Crystal record: SrPbTiSnO6 (P42/mmc)

This crystal was modelled from Ba2TiSnO6 (Fm-3m; itself made from BaTiO3 by substitution) by replacing Ba by Pb, then replacing 50% of the Pb by Sr in an ordered pattern, then rearranging the Ti and Sn atoms into a pattern of space group P42/mmc.

We optimised the atoms and lattice with plane-wave PBE in VASP, keeping the symmetry. We then ran the hybrid HSEsol (VASP) on the result.

Computing times, on virtual CPUs of a shared server
Method | k-points | One run
PBE (VASP) | 4×4×3 | 5.8 min on 1 CPU
mBJ (VASP) | 4×4×3 | 16 min on 4 CPUs
HSEsol (VASP) | 2×2×2 | 5.2 min on 8 CPUs
One run is the wall time to compute the 20-atom cell from scratch, at fixed geometry with those k-points, plus any analysis of its bands, orbitals and charges, which differs between methods.

A machine-learned potential finds that this structure, once disturbed, distorts and gains at least 21 meV per atom. Spin-orbit coupling is left out of the properties listed below, though the crystal holds Pb.

The crystal is tetragonal (P42/mmc). Its primitive cell in POSCAR format:
SrPbTiSnO6
1.0
4.031 2.8503 -2.8503
-4.031 2.8503 -2.8503
0 5.7332 5.7332
O Ti Sn Sr Pb
12 2 2 2 2
Direct
0.7625 0.7625 0.5
0.2496 0.2496 0
0.0061 0.0061 0.25
0.5061 0.5061 0.75
0.7625 0.2496 0.5
0.2496 0.7625 0
0.2496 0.2496 0.5
0.7625 0.7625 0
0.0061 0.0061 0.75
0.5061 0.5061 0.25
0.2496 0.7625 0.5
0.7625 0.2496 0
0.0061 0.0061 0.5
0.0061 0.0061 0
0.5061 0.5061 0
0.5061 0.5061 0.5
0.5061 0.0061 0.25
0.0061 0.5061 0.75
0.5061 0.0061 0.75
0.0061 0.5061 0.25

Property | Method and value
Band gap (eV) | PBE gives 2.47, HSEsol gives 3.84
Formation energy (eV/atom) | PBE gives −2.245
Volume per atom (Å³) | PBE gives 13.17

In PBE the gap is nearly direct in this ordered cell; the valence edge is mainly O p; the conduction edge is mainly Ti d and Sn s.

At 0 K, PBE finds it unstable, with imaginary vibration at the zone centre (down to 236i cm⁻¹). In PBE another ordering, of space group I-4m2, lies 8 meV/atom lower.